LaYPdZn (F-43m)

This crystal was derived from LaYAgZn (F-43m) by replacing Ag by Pd.

The geometry is from PBEsol (420 eV cutoff) under symmetry constraints. Values from the hybrid HSE06 follow a separate relaxation.

Computing times, on virtual CPUs of a shared AMD EPYC server
Method | k-points | One run
PBEsol | 8×8×8 | 16 s on 1 CPU
r2SCAN | 8×8×8 | 33 s on 1 CPU
HSE06 | 7×7×7 | 32 s on 4 CPUs
One run is the wall time to compute the 4-atom cell from scratch, at fixed geometry with those k-points, plus any analysis of its bands, orbitals and charges, which differs between methods.

A machine-learned potential finds that this structure, once disturbed, distorts and gains at least 41 meV per atom. The plasma energy is the unscreened one, from the bands' slopes on the Fermi surface, which was sampled on a fine grid of its own, and not on the k-mesh. It is not the plasmon's energy, which is shifted by transitions between bands. Among metals that have been measured, Drude fits to optical data mostly come within 10% of such values for simple and noble metals. They are up to about 40% lower for transition metals and their compounds, and lower still for strongly correlated ones. The product ρλ of resistivity and mean free path follows from the Fermi surface alone, which was sampled on a fine grid of its own, and not on the k-mesh. It assumes one mean free path λ for all electrons, and gives neither ρ nor λ by itself. The smaller it is, the less resistivity a thin film's or wire's surfaces add. As a guide to real films it is rough: among metals that have been measured, fits to resistivity against thickness match it for some, and are larger for most, at times tenfold. HSE06 tends to make a metal's bands too wide and its moments too large, so a GGA is often nearer to measurement.

The crystal is cubic (F-43m). Its primitive cell in POSCAR format:
LaYPdZn
1.0
0 3.5805 3.5805
3.5805 0 3.5805
3.5805 3.5805 0
Zn Y Pd La
1 1 1 1
Direct
0.25 0.25 0.25
0.5 0.5 0.5
0.75 0.75 0.75
0 0 0

Method | Formation energy (eV/atom) | Volume per atom (Å³) | Drude plasma energy (mean over directions), in eV | Resistivity times mean free path, ρλ (mean over directions), in 10⁻¹⁶ Ω m²
PBEsol | −0.505 | 22.95 | 4.03 | 14.5
HSE06 | −0.620 | 24.21 | n/a | n/a

It has no band gap in PBEsol, and the states at the Fermi level are mainly La d and Y d. It has none in HSE06 either.

At 0 K, PBEsol finds no imaginary vibration at the zone centre, though the machine-learned potential PET-MAD-S 1.6 finds a vibration that is very soft or unstable.